Crystal record: Ba2Mg4Pb3Sb (P-4m2)

Ba2Mg4Pb3Sb was built from BaMg2Pb2 (P4/nmm) by replacing 25% of the Pb by Sb in an ordered pattern.

How was it computed?
We optimised the atoms and lattice with plane-wave PBEsol in VASP, keeping the symmetry. We then ran r2SCAN+rVV10 (VASP) on the result. For comparison we relaxed it with the machine-learned potential PET-OMat-S.

Computing times, on virtual CPUs of a shared server
Method | k-points | One run
PBEsol (VASP) | 7×7×3 | 3.3 min on 1 CPU
r2SCAN+rVV10 (VASP) | 7×7×3 | 5.7 min on 2 CPUs
PET-OMat-S | n/a | under 1 s on 1 CPU
One run is the wall time to compute the 10-atom cell from scratch, at fixed geometry with those k-points, plus any analysis of its bands, orbitals and charges, which differs between methods.

The density of states is a broadened average over interpolated bands, and can be 20% or more from the value at the Fermi level itself.

Where are the atoms?
The crystal is tetragonal (P-4m2). Its primitive cell in POSCAR format:
Ba2Mg4Pb3Sb
1.0
-4.9811 0 0
0 -4.9811 0
0 0 11.9255
Mg Ba Sb Pb
4 2 1 3
Direct
0 0.5 0.3705
0.5 0 0.6295
0 0 0
0.5 0.5 0
0.5 0 0.2554
0 0.5 0.7446
0 0 0.5
0.5 0.5 0.5
0.5 0 0.8644
0 0.5 0.1356

What does the calculation predict?
Property | Method and value
Formation energy (eV/atom) | PBEsol gives −0.471, PET-OMat-S gives −0.422
Volume per atom (Å³) | PBEsol gives 29.59, PET-OMat-S gives 31.03
Bulk modulus (GPa) | PET-OMat-S gives 33
Density of states within 0.4 eV of E_F (states/eV per atom) | PBEsol gives 0.23, r2SCAN+rVV10 gives 0.19

It has no band gap in PBEsol.

What is known of its stability?
At 0 K, PET-OMat-S finds no imaginary vibration in a supercell of 40 atoms.